Relaxed structures: Sr2Ca2Bi2Se

In Sr2Ca2Bi2Se at 1 GPa, every Bi atom was replaced by P, As or Sb. Each began in the structure of Sr2Ca2Bi2Se, and the atoms and the lattice relaxed at 1 GPa within its symmetry.

Sr2Ca2Bi2Se (I4/mmm), at 1 GPa, relaxed in HSE06 (VASP):
{"group": "I4/mmm", "cell": {"a": 5.316, "c": 17.34}, "sites": [["Bi", "4e", 0, 0, 0.3696], ["Ca", "4c", 0, 0.5, 0], ["Se", "2a", 0, 0, 0], ["Sr", "4e", 0, 0, 0.1774]]}

Sr2Ca2P2Se (I4/mmm), at 1 GPa, relaxed in HSE06 (VASP):
{"group": "I4/mmm", "cell": {"a": 5.169, "c": 15.933}, "sites": [["Ca", "4c", 0, 0.5, 0], ["P", "4e", 0, 0, 0.3732], ["Se", "2a", 0, 0, 0], ["Sr", "4e", 0, 0, 0.1879]]}

Sr2Ca2P2Se (I4/mmm), at 1 GPa, relaxed in PBEsol (VASP):
{"group": "I4/mmm", "cell": {"a": 5.122, "c": 15.775}, "sites": [["Ca", "4c", 0, 0.5, 0], ["P", "4e", 0, 0, 0.3745], ["Se", "2a", 0, 0, 0], ["Sr", "4e", 0, 0, 0.188]]}

Sr2Ca2P2Se (I4/mmm), at 1 GPa, relaxed in r2SCAN (VASP):
{"group": "I4/mmm", "cell": {"a": 5.17, "c": 15.975}, "sites": [["Ca", "4c", 0, 0.5, 0], ["P", "4e", 0, 0, 0.3731], ["Se", "2a", 0, 0, 0], ["Sr", "4e", 0, 0, 0.1877]]}

Sr2Ca2As2Se (I4/mmm), at 1 GPa, relaxed in HSE06 (VASP):
{"group": "I4/mmm", "cell": {"a": 5.2, "c": 16.259}, "sites": [["As", "4e", 0, 0, 0.3725], ["Ca", "4c", 0, 0.5, 0], ["Se", "2a", 0, 0, 0], ["Sr", "4e", 0, 0, 0.1854]]}

Sr2Ca2As2Se (I4/mmm), at 1 GPa, relaxed in PBEsol (VASP):
{"group": "I4/mmm", "cell": {"a": 5.153, "c": 16.101}, "sites": [["As", "4e", 0, 0, 0.3736], ["Ca", "4c", 0, 0.5, 0], ["Se", "2a", 0, 0, 0], ["Sr", "4e", 0, 0, 0.1854]]}

Sr2Ca2As2Se (I4/mmm), at 1 GPa, relaxed in r2SCAN (VASP):
{"group": "I4/mmm", "cell": {"a": 5.2, "c": 16.287}, "sites": [["As", "4e", 0, 0, 0.3724], ["Ca", "4c", 0, 0.5, 0], ["Se", "2a", 0, 0, 0], ["Sr", "4e", 0, 0, 0.1852]]}

Sr2Ca2Sb2Se (I4/mmm), at 1 GPa, relaxed in HSE06 (VASP):
{"group": "I4/mmm", "cell": {"a": 5.277, "c": 17.094}, "sites": [["Ca", "4c", 0, 0.5, 0], ["Sb", "4e", 0, 0, 0.3703], ["Se", "2a", 0, 0, 0], ["Sr", "4e", 0, 0, 0.1788]]}

Sr2Ca2Sb2Se (I4/mmm), at 1 GPa, relaxed in PBEsol (VASP):
{"group": "I4/mmm", "cell": {"a": 5.222, "c": 16.913}, "sites": [["Ca", "4c", 0, 0.5, 0], ["Sb", "4e", 0, 0, 0.3709], ["Se", "2a", 0, 0, 0], ["Sr", "4e", 0, 0, 0.1787]]}

Sr2Ca2Sb2Se (I4/mmm), at 1 GPa, relaxed in r2SCAN (VASP):
{"group": "I4/mmm", "cell": {"a": 5.279, "c": 17.131}, "sites": [["Ca", "4c", 0, 0.5, 0], ["Sb", "4e", 0, 0, 0.3701], ["Se", "2a", 0, 0, 0], ["Sr", "4e", 0, 0, 0.1786]]}
